Computed properties of TiZrVSi6 (P2)

TiZrVSi6 was built from TiTaVSi6 (P2; itself made from TaSi2 by substitution) by replacing Ta by Zr.

r2SCAN: meta-GGA DFT (VASP), gave the structure
PBEsol: plane-wave DFT (VASP), relaxed for itself
PET-OMat-S: machine-learned potential, relaxed for itself

Computing times, on virtual CPUs of a shared server
Method | k-points | One run
r2SCAN (VASP) | 7×5×7 | not given
r2SCAN (GPAW) | 7×5×7 | 5.3 min on 8 CPUs
PBEsol (VASP) | 7×5×7 | not given
PET-OMat-S | n/a | under 1 s on 1 CPU
One run is the wall time to compute the 9-atom cell from scratch, at fixed geometry with those k-points, plus any analysis of its bands, orbitals and charges, which differs between methods.

The density of states is a broadened average over interpolated bands, and can be 20% or more from the value at the Fermi level itself.

The crystal is monoclinic (P2). Its primitive cell in fractional coordinates:
a, b, c = 4.804, 6.584, 4.736 Å; α, β, γ = 90°, 120.05°, 90°
Si 0.6757 0.5062 0.831
Si 0.8437 0.1711 0.6818
Si 0.8503 0.8226 0.1682
Si 0.3243 0.5062 0.169
Si 0.1563 0.1711 0.3182
Si 0.1497 0.8226 0.8318
Ti 0.5 0.8354 0.5
V 0 0.4992 0.5
Zr 0.5 0.1655 0

Formation energy (eV/atom): r2SCAN gives −0.434, PBEsol gives −0.585, PET-OMat-S gives −0.464
Volume per atom (Å³): r2SCAN gives 14.41, PBEsol gives 14.22, PET-OMat-S gives 14.55
Bulk modulus (GPa): PET-OMat-S gives 142
Density of states at E_F (states/eV per atom): r2SCAN gives 0.33, PBEsol gives 0.35

It has no band gap in r2SCAN, and the states at the Fermi level are mainly V d and Ti d.

At 0 K, PET-OMat-S finds no imaginary vibration in a supercell of 72 atoms.